Relaxed structures: Cd3ZnSe4

Shear strain was applied to Cd3ZnSe4 between [010] and [100]. The strain is the decrease of the right angle between them, in hundredths of a radian. Indices refer to the conventional cell of the ordered crystal (Amm2). On the cubic axes of the simpler crystal in which Zn and Cd aren't told apart, [010] is of the type <110> and [100] is of the type <110>. Only the atoms relaxed in the strained cells.

Cd3ZnSe4 (Amm2), relaxed in HSE06 (our DFT code):
{"group": "Amm2", "cell": {"a": 4.258, "b": 8.535, "c": 12.092}, "sites": [["Cd", "2a", 0, 0, 0.5013], ["Cd", "4e", 0.5, 0.2475, 0.75], ["Se", "2b", 0.5, 0, 0.3746], ["Se", "2b", 0.5, 0, 0.8857], ["Se", "4d", 0, 0.2388, 0.1192], ["Zn", "2a", 0, 0, 0.9999]]}

Cd3ZnSe4 (Amm2), relaxed in LDA (VASP):
{"group": "Amm2", "cell": {"a": 4.171, "b": 8.366, "c": 11.848}, "sites": [["Cd", "2a", 0, 0, 0.5019], ["Cd", "4e", 0.5, 0.2465, 0.75], ["Se", "2b", 0.5, 0, 0.3744], ["Se", "2b", 0.5, 0, 0.8867], ["Se", "4d", 0, 0.2377, 0.1188], ["Zn", "2a", 0, 0, 0.9995]]}

Cd3ZnSe4 (Amm2), relaxed in r2SCANh (our DFT code):
{"group": "Amm2", "cell": {"a": 4.236, "b": 8.501, "c": 12.049}, "sites": [["Cd", "2a", 0, 0, 0.5016], ["Cd", "4e", 0.5, 0.2471, 0.75], ["Se", "2b", 0.5, 0, 0.3745], ["Se", "2b", 0.5, 0, 0.8863], ["Se", "4d", 0, 0.238, 0.1188], ["Zn", "2a", 0, 0, 0.9999]]}

Cd3ZnSe4 (Amm2), +1.2% shear strain between [010] and [100], relaxed in HSE06 (our DFT code):
{"group": "C2", "cell": {"a": 8.535, "b": 12.092, "c": 4.258, "beta": 90.69}, "sites": [["Cd", "2a", 0, 0.4987, 0], ["Cd", "4c", 0.2475, 0.25, 0.4998], ["Se", "2b", 0, 0.1143, 0.5], ["Se", "2b", 0, 0.6254, 0.5], ["Se", "4c", 0.2388, 0.8808, 0.0002], ["Zn", "2a", 0, 0.0001, 0]]}

Cd3ZnSe4 (Amm2), +1.2% shear strain between [010] and [100], relaxed in PBEsol (our DFT code):
{"group": "C2", "cell": {"a": 8.446, "b": 11.961, "c": 4.212, "beta": 90.69}, "sites": [["Cd", "2a", 0, 0.4983, 0], ["Cd", "4c", 0.2468, 0.25, 0.4997], ["Se", "2b", 0, 0.1136, 0.5], ["Se", "2b", 0, 0.6255, 0.5], ["Se", "4c", 0.238, 0.8811, 0.0003], ["Zn", "2a", 0, 0.0003, 0]]}

Cd3ZnSe4 (Amm2), +1.2% shear strain between [010] and [100], relaxed in r2SCAN (our DFT code):
{"group": "C2", "cell": {"a": 8.514, "b": 12.062, "c": 4.242, "beta": 90.69}, "sites": [["Cd", "2a", 0, 0.4984, 0], ["Cd", "4c", 0.247, 0.2499, 0.4996], ["Se", "2b", 0, 0.1134, 0.5], ["Se", "2b", 0, 0.6255, 0.5], ["Se", "4c", 0.2378, 0.8813, 0.0004], ["Zn", "2a", 0, 0.0001, 0]]}

Cd3ZnSe4 (Amm2), +1.2% shear strain between [010] and [100], relaxed in LDA (VASP):
{"group": "C2", "cell": {"a": 8.367, "b": 11.848, "c": 4.171, "beta": 90.69}, "sites": [["Cd", "2a", 0, 0.4981, 0], ["Cd", "4c", 0.2465, 0.25, 0.4995], ["Se", "2b", 0, 0.1133, 0.5], ["Se", "2b", 0, 0.6256, 0.5], ["Se", "4c", 0.2377, 0.8812, 0.0004], ["Zn", "2a", 0, 0.0005, 0]]}

Cd3ZnSe4 (Amm2), +1.2% shear strain between [010] and [100], relaxed in r2SCANh (our DFT code):
{"group": "C2", "cell": {"a": 8.501, "b": 12.049, "c": 4.236, "beta": 90.69}, "sites": [["Cd", "2a", 0, 0.4984, 0], ["Cd", "4c", 0.2471, 0.25, 0.4996], ["Se", "2b", 0, 0.1137, 0.5], ["Se", "2b", 0, 0.6255, 0.5], ["Se", "4c", 0.238, 0.8812, 0.0004], ["Zn", "2a", 0, 0.0001, 0]]}

Cd3ZnSe4 (Amm2), +2.4% shear strain between [010] and [100], relaxed in HSE06 (our DFT code):
{"group": "C2", "cell": {"a": 8.536, "b": 12.092, "c": 4.258, "beta": 91.38}, "sites": [["Cd", "2a", 0, 0.4987, 0], ["Cd", "4c", 0.2475, 0.25, 0.4995], ["Se", "2b", 0, 0.1143, 0.5], ["Se", "2b", 0, 0.6253, 0.5], ["Se", "4c", 0.2388, 0.8808, 0.0005], ["Zn", "2a", 0, 0.0001, 0]]}

Cd3ZnSe4 (Amm2), +2.4% shear strain between [010] and [100], relaxed in PBEsol (our DFT code):
{"group": "C2", "cell": {"a": 8.447, "b": 11.961, "c": 4.212, "beta": 91.38}, "sites": [["Cd", "2a", 0, 0.4983, 0], ["Cd", "4c", 0.2469, 0.25, 0.4994], ["Se", "2b", 0, 0.1136, 0.5], ["Se", "2b", 0, 0.6255, 0.5], ["Se", "4c", 0.238, 0.8811, 0.0005], ["Zn", "2a", 0, 0.0004, 0]]}

Cd3ZnSe4 (Amm2), +2.4% shear strain between [010] and [100], relaxed in r2SCAN (our DFT code):
{"group": "C2", "cell": {"a": 8.514, "b": 12.062, "c": 4.243, "beta": 91.38}, "sites": [["Cd", "2a", 0, 0.4984, 0], ["Cd", "4c", 0.247, 0.2499, 0.4991], ["Se", "2b", 0, 0.1134, 0.5], ["Se", "2b", 0, 0.6255, 0.5], ["Se", "4c", 0.2378, 0.8813, 0.0008], ["Zn", "2a", 0, 0.0001, 0]]}

Cd3ZnSe4 (Amm2), +2.4% shear strain between [010] and [100], relaxed in LDA (VASP):
{"group": "C2", "cell": {"a": 8.367, "b": 11.848, "c": 4.171, "beta": 91.38}, "sites": [["Cd", "2a", 0, 0.4981, 0], ["Cd", "4c", 0.2465, 0.25, 0.4991], ["Se", "2b", 0, 0.1133, 0.5], ["Se", "2b", 0, 0.6256, 0.5], ["Se", "4c", 0.2377, 0.8812, 0.0007], ["Zn", "2a", 0, 0.0005, 0]]}

Cd3ZnSe4 (Amm2), +2.4% shear strain between [010] and [100], relaxed in r2SCANh (our DFT code):
{"group": "C2", "cell": {"a": 8.501, "b": 12.049, "c": 4.236, "beta": 91.38}, "sites": [["Cd", "2a", 0, 0.4984, 0], ["Cd", "4c", 0.2471, 0.25, 0.4992], ["Se", "2b", 0, 0.1137, 0.5], ["Se", "2b", 0, 0.6255, 0.5], ["Se", "4c", 0.238, 0.8812, 0.0008], ["Zn", "2a", 0, 0.0001, 0]]}

Cd3ZnSe4 (Amm2), +3.6% shear strain between [010] and [100], relaxed in HSE06 (our DFT code):
{"group": "C2", "cell": {"a": 8.537, "b": 12.092, "c": 4.258, "beta": 92.06}, "sites": [["Cd", "2a", 0, 0.4987, 0], ["Cd", "4c", 0.2476, 0.25, 0.4992], ["Se", "2b", 0, 0.1143, 0.5], ["Se", "2b", 0, 0.6253, 0.5], ["Se", "4c", 0.2388, 0.8808, 0.0008], ["Zn", "2a", 0, 0.0001, 0]]}

Cd3ZnSe4 (Amm2), +3.6% shear strain between [010] and [100], relaxed in PBEsol (our DFT code):
{"group": "C2", "cell": {"a": 8.448, "b": 11.961, "c": 4.212, "beta": 92.06}, "sites": [["Cd", "2a", 0, 0.4983, 0], ["Cd", "4c", 0.2469, 0.25, 0.4991], ["Se", "2b", 0, 0.1137, 0.5], ["Se", "2b", 0, 0.6255, 0.5], ["Se", "4c", 0.238, 0.8811, 0.0008], ["Zn", "2a", 0, 0.0004, 0]]}

Cd3ZnSe4 (Amm2), +3.6% shear strain between [010] and [100], relaxed in r2SCAN (our DFT code):
{"group": "C2", "cell": {"a": 8.515, "b": 12.062, "c": 4.243, "beta": 92.06}, "sites": [["Cd", "2a", 0, 0.4984, 0], ["Cd", "4c", 0.247, 0.2499, 0.4987], ["Se", "2b", 0, 0.1135, 0.5], ["Se", "2b", 0, 0.6255, 0.5], ["Se", "4c", 0.2378, 0.8813, 0.0012], ["Zn", "2a", 0, 0.0001, 0]]}

Cd3ZnSe4 (Amm2), +3.6% shear strain between [010] and [100], relaxed in LDA (VASP):
{"group": "C2", "cell": {"a": 8.368, "b": 11.848, "c": 4.172, "beta": 92.06}, "sites": [["Cd", "2a", 0, 0.4981, 0], ["Cd", "4c", 0.2465, 0.25, 0.4989], ["Se", "2b", 0, 0.1133, 0.5], ["Se", "2b", 0, 0.6256, 0.5], ["Se", "4c", 0.2377, 0.8812, 0.0009], ["Zn", "2a", 0, 0.0005, 0]]}

Cd3ZnSe4 (Amm2), +3.6% shear strain between [010] and [100], relaxed in r2SCANh (our DFT code):
{"group": "C2", "cell": {"a": 8.502, "b": 12.049, "c": 4.236, "beta": 92.06}, "sites": [["Cd", "2a", 0, 0.4984, 0], ["Cd", "4c", 0.2471, 0.25, 0.4988], ["Se", "2b", 0, 0.1137, 0.5], ["Se", "2b", 0, 0.6255, 0.5], ["Se", "4c", 0.238, 0.8812, 0.0012], ["Zn", "2a", 0, 0.0001, 0]]}
